Relaxed structures: Cd2HgS3

In Cd2HgS3, one Cd atom in 12 (site 2 of 3) was replaced by Cu or Bi. All runs used one cell of 36 atoms, in which the atoms and the lattice relaxed.

Cd2HgS3 (P1), relaxed in r2SCAN:
36
Lattice="3.9552 -2.9496 7.9102 -2.6294 5.8969 7.9057 -6.5856 -8.8472 -0.0026" pbc="T T T"
Cd -2.635 -4.912 1.317
Hg -5.269 -7.864 2.626
S -3.275 -6.389 3.287
S -3.274 -0.491 3.286
Cd -1.315 -1.973 3.953
S -5.941 -3.441 4.617
S 0.645 -0.491 4.62
Hg -3.947 -4.915 5.279
Hg 2.638 -1.966 5.283
Hg -3.947 0.982 5.279
S -1.956 -3.43 5.937
S -1.956 2.468 5.936
Cd 0.005 -4.912 6.591
Cd -6.58 -1.964 6.587
Cd 0.005 0.986 6.59
S -4.61 -6.403 7.265
S 1.975 -3.454 7.269
S -4.61 -0.505 7.265
Cd -2.63 -7.865 7.907
Cd -2.63 -1.967 7.906
Cd -2.629 3.931 7.906
S -0.65 -6.403 8.549
S -7.235 -3.454 8.545
S -0.65 -0.505 8.548
Cd -5.265 -4.913 9.223
Cd 1.321 -1.963 9.226
S -3.304 -9.328 9.877
S -3.304 -3.43 9.876
S -3.303 2.468 9.875
Hg -1.313 -4.916 10.535
Hg -1.313 0.982 10.535
S -5.905 -6.39 11.193
Cd -3.945 -7.872 11.86
Cd -3.945 -1.974 11.86
S -1.985 -0.492 12.526
S -4.586 -3.431 13.843

Cd2HgS3 (P1), relaxed in PBEsol:
36
Lattice="3.9189 -2.9231 7.8378 -2.6068 5.843 7.8337 -6.5273 -8.7673 -0.0014" pbc="T T T"
Cd -2.612 -4.869 1.305
Hg -5.224 -7.792 2.602
S -3.249 -6.331 3.258
S -3.248 -0.487 3.258
Cd -1.304 -1.953 3.918
S -5.886 -3.41 4.574
S 0.641 -0.487 4.577
Hg -3.912 -4.871 5.233
Hg 2.615 -1.948 5.235
Hg -3.911 0.974 5.232
S -1.939 -3.4 5.882
S -1.939 2.445 5.881
Cd 0.004 -4.869 6.531
Cd -6.523 -1.948 6.528
Cd 0.004 0.975 6.53
S -4.57 -6.346 7.198
S 1.957 -3.423 7.201
S -4.569 -0.501 7.197
Cd -2.608 -7.795 7.836
Cd -2.607 -1.95 7.835
Cd -2.606 3.894 7.834
S -0.646 -6.345 8.473
S -7.172 -3.423 8.469
S -0.645 -0.501 8.472
Cd -5.219 -4.87 9.14
Cd 1.308 -1.947 9.142
S -3.276 -9.244 9.788
S -3.276 -3.4 9.787
S -3.275 2.445 9.786
Hg -1.304 -4.871 10.439
Hg -1.304 0.973 10.438
S -5.856 -6.333 11.093
Cd -3.912 -7.799 11.753
Cd -3.911 -1.954 11.752
S -1.967 -0.488 12.411
S -4.547 -3.401 13.716

Cu substituting for Cd (site 2 of 3) in Cd2HgS3 (P1), 1 in 12, spin-polarized, relaxed in r2SCAN:
36
Lattice="3.9306 -2.9429 7.8652 -2.6216 5.8357 7.8472 -6.535 -8.7657 0.0154" pbc="T T T"
Hg -5.25 -7.765 2.646
S -3.244 -6.31 3.313
S -3.275 -0.483 3.291
Cd -1.341 -1.967 4.001
S -5.89 -3.398 4.567
S 0.651 -0.503 4.598
Hg -3.872 -4.805 5.302
Hg -3.978 0.921 5.339
S -1.964 2.44 5.91
S -1.982 -3.278 6.085
Cd -0.038 -4.845 6.566
Cd -6.473 -1.939 6.564
Cd -0.042 0.928 6.577
S -4.593 -6.37 7.221
S 1.97 -3.44 7.229
S -4.421 -0.629 7.293
Cd -2.606 -7.824 7.833
Cu -2.615 -1.963 7.861
Cd -2.615 3.886 7.892
S -0.809 -0.654 8.421
S -0.624 -6.389 8.497
S -7.175 -3.409 8.513
Cd -5.204 0.927 9.145
Cd -5.177 -4.836 9.162
Cd 1.24 -1.967 9.167
S -3.222 -3.293 9.654
S -3.313 -9.266 9.806
S -3.286 2.429 9.862
Hg -1.361 -4.844 10.428
Hg -1.291 0.882 10.391
S -5.863 -6.36 11.082
Cd -3.894 -1.981 11.721
Cd -3.919 -7.829 11.81
S -1.97 -0.491 12.461
Hg -6.515 -4.919 13.099
S -4.509 -3.434 13.716

Cu substituting for Cd (site 2 of 3) in Cd2HgS3 (P1), 1 in 12, spin-polarized, relaxed in PBEsol:
36
Lattice="3.9 -2.9046 7.8021 -2.5808 5.7755 7.78 -6.4834 -8.682 0.0035" pbc="T T T"
Hg -5.205 -7.7 2.609
S -3.22 -6.256 3.268
S -3.242 -0.48 3.254
Cd -1.327 -1.953 3.967
S -5.831 -3.371 4.516
S 0.644 -0.494 4.562
Hg -3.823 -4.763 5.237
Hg -3.93 0.904 5.285
S -1.94 2.41 5.858
S -1.977 -3.242 6.029
Cd -0.044 -4.784 6.506
Cd -6.402 -1.924 6.498
Cd -0.03 0.917 6.537
S -4.547 -6.303 7.145
S 1.949 -3.395 7.169
S -4.363 -0.638 7.22
Cd -2.578 -7.736 7.763
Cu -2.583 -1.942 7.793
Cd -2.583 3.843 7.822
S -0.613 -6.316 8.424
S -7.104 -3.385 8.426
S -0.801 -0.64 8.361
Cd -5.115 -4.787 9.078
Cd 1.234 -1.926 9.089
Cd -5.138 0.909 9.052
S -3.181 -3.254 9.558
S -3.276 -9.169 9.718
S -3.241 2.4 9.774
Hg -1.343 -4.788 10.341
Hg -1.254 0.883 10.31
S -5.801 -6.287 10.988
Cd -3.839 -1.96 11.613
Cd -3.876 -7.746 11.705
S -1.935 -0.482 12.356
Hg -6.442 -4.859 12.985
S -4.454 -3.395 13.595

Bi substituting for Cd (site 2 of 3) in Cd2HgS3 (P1), 1 in 12, relaxed in r2SCAN:
36
Lattice="3.9793 -2.9658 7.9793 -2.6543 5.9476 7.9859 -6.6386 -8.9172 -0.0041" pbc="T T T"
Cd -2.683 -4.919 1.349
Hg -5.32 -7.947 2.64
S -3.301 -6.453 3.287
Cd -1.299 -1.952 3.933
S -6.001 -3.473 4.694
S 0.644 -0.488 4.673
Hg -3.987 -10.885 5.326
Hg -4.062 -5.054 5.285
S -1.954 -3.532 5.867
S -1.946 2.516 6.004
Cd 0.043 -4.975 6.646
Cd 0.032 1.035 6.616
Cd -6.685 -1.992 6.653
S 1.976 -3.47 7.327
S -4.736 -0.417 7.278
S -4.636 -6.451 7.358
Cd -2.66 -7.936 8.001
Bi -2.656 -1.988 7.997
Cd -2.657 3.987 7.963
S -0.674 -6.447 8.603
S -7.301 -3.482 8.625
S -0.559 -0.404 8.678
Cd -5.373 -4.986 9.314
Cd 1.386 -1.984 9.308
S -3.352 2.513 9.935
S -3.333 -9.383 9.983
S -3.372 -3.559 10.103
Hg -1.245 -5.044 10.678
Hg -1.375 1.089 10.728
S -5.958 -6.431 11.321
S 0.687 -3.458 11.271
Cd -3.986 -7.922 11.966
Cd -4.016 -1.976 12.032
S -2.028 -0.495 12.634
Hg 0.058 -1.887 13.2
S -4.649 -3.446 14.004

Bi substituting for Cd (site 2 of 3) in Cd2HgS3 (P1), 1 in 12, relaxed in PBEsol:
36
Lattice="3.9462 -2.9383 7.9044 -2.6302 5.8917 7.9097 -6.5789 -8.8318 -0.0053" pbc="T T T"
Cd -2.659 -4.871 1.344
Hg -5.269 -7.865 2.615
S -3.276 -6.389 3.264
S -3.265 -0.489 3.267
Cd -1.285 -1.932 3.895
S -5.945 -3.438 4.641
S 0.644 -0.485 4.624
Hg -4.016 -4.985 5.244
Hg -3.949 -10.782 5.274
S -1.929 -3.508 5.806
S -1.934 2.488 5.943
Cd 0.031 1.025 6.547
Cd 0.049 -4.932 6.588
Cd -6.629 -1.978 6.585
S -4.712 -0.401 7.203
S -4.593 -6.389 7.281
S 1.965 -3.438 7.255
Cd -2.634 -7.861 7.922
Bi -2.633 -1.963 7.919
Cd -2.631 3.946 7.888
S -0.668 -6.385 8.528
S -7.237 -3.446 8.546
S -0.538 -0.394 8.599
Cd -5.324 -4.941 9.22
Cd 1.378 -1.973 9.224
S -3.315 2.483 9.844
S -3.298 -9.297 9.887
S -3.344 -3.528 10.012
Hg -1.244 -4.979 10.568
Hg -1.353 1.067 10.613
S -5.905 -6.369 11.213
Cd -3.948 -7.846 11.85
Cd -3.977 -1.948 11.918
S -1.999 -0.49 12.514
Hg 0.055 -1.882 13.091
S -4.607 -3.414 13.865
